Crystal record: AgCu9 (P4/m)

The starting structure is a calculated one from the Open Quantum Materials Database.

r2SCAN: meta-GGA DFT (our DFT code), gave the structure
PBEsol: plane-wave DFT (our DFT code), relaxed for itself
SevenNet-l3i5: machine-learned potential, relaxed for itself

Computing times, on virtual CPUs of a shared AMD EPYC server
Method | k-points | One run
r2SCAN (our DFT code) | 5×5×8 | 58 s on 1 CPU
r2SCAN (VASP) | 5×5×8 | not given
PBEsol (our DFT code) | 5×5×8 | 39 s on 1 CPU
r2SCAN+D3(BJ) (our DFT code) | 5×5×8 | 61 s on 1 CPU
HSE06 (our DFT code) | 5×5×8 | 1.9 min on 6 CPUs
SevenNet-l3i5 | n/a | under 1 s on 1 CPU
One run is the wall time to compute the 10-atom cell from scratch, at fixed geometry with those k-points, plus any analysis of its bands, orbitals and charges, which differs between methods.

The density of states is a broadened average over interpolated bands, and can be 20% or more from the value at the Fermi level itself. The k-mesh alone can make changes of about 3% in the density of states, so its trend here is hardly resolved.

{"space_group": "P4/m (No. 83)", "abc_angstrom": [5.777, 5.777, 3.609], "angles": [90, 90, 90], "sites": [["Cu", "1a", 0, 0, 0], ["Cu", "4j", 0.1891, 0.3941, 0], ["Cu", "4k", 0.2965, 0.092, 0.5], ["Ag", "1d", 0.5, 0.5, 0.5]]}

Property | r2SCAN | PBEsol | SevenNet-l3i5
Formation energy (eV/atom) | 0.044 | 0.037 | 0.035
Volume per atom (Å³) | 12.05 | 11.88 | 12.45
Bulk modulus (GPa) | n/a | 161 | 139
Density of states at E_F (states/eV per atom) | 0.28 | 0.29 | n/a
Highest phonon at Γ (cm⁻¹) | n/a | 247 | 250

It has no band gap in r2SCAN. It has none in HSE06 either.

At 0 K, PBEsol finds no imaginary vibration at the zone centre. In r2SCAN it is unstable against its elements.